Crystal record: KClF4 (I4/mcm)

KClF4 was derived from KBrF4 (I4/mcm) by replacing Br by Cl.

r2SCAN: meta-GGA DFT (VASP), gave the structure
HSE06@PBE: hybrid DFT (GPAW), at the r2SCAN geometry
PBEsol: plane-wave DFT (Quantum ESPRESSO), relaxed for itself

Computing times, on virtual CPUs of a shared Intel Xeon server
Method | k-points | One run
r2SCAN (VASP) | 6×6×6 | not given
r2SCAN (GPAW) | 6×6×6 | 5.6 min on 8 CPUs
PBEsol (Quantum ESPRESSO) | 6×6×6 | not given
r2SCAN+D3(BJ) (GPAW) | 6×6×6 | 6.4 min on 8 CPUs
HSE06@PBE (GPAW) | 3×3×3 | 3.3 min on 4 CPUs
One run is the wall time to compute the 12-atom cell from scratch, at fixed geometry with those k-points, plus any analysis of its bands, orbitals and charges, which differs between methods.

{"space_group": "I4/mcm (No. 140)", "abc_angstrom": [6.061, 6.061, 10.754], "angles": [90, 90, 90], "sites": [["F", "16l", 0.1501, 0.3499, 0.1191], ["K", "4a", 0, 0, 0.25], ["Cl", "4d", 0, 0.5, 0]]}

K has 8 F at 2.70 Å; Cl has 4 F at 1.82 Å.

Property | r2SCAN | HSE06@PBE | PBEsol
Band gap (eV) | 3.99 | 5.47 | 3.46
Formation energy (eV/atom) | −1.565 | n/a | −1.534
Volume per atom (Å³) | 16.46 | n/a | 16.82
Mean static permittivity | n/a | n/a | 6.6
Bulk modulus (GPa) | n/a | n/a | 21
Harmonic-mean electron mass (m_e) | 1.609 | n/a | 1.583

In r2SCAN the valence edge is mainly F p and Cl p; the conduction edge is mainly Cl p and F p.

The measured lattice constant a is 6.0372 Å at 100 K (Scheibe et al., 2020), while r2SCAN gives 6.061 Å. The measured lattice constant c is 10.7566 Å at 100 K (Scheibe et al., 2020), while r2SCAN gives 10.754 Å. The measured volume per atom is 16.34 Å³ at 100 K (Scheibe et al., 2020), while r2SCAN gives 16.46 Å³.

At 0 K, PBEsol finds no imaginary vibration at the zone centre.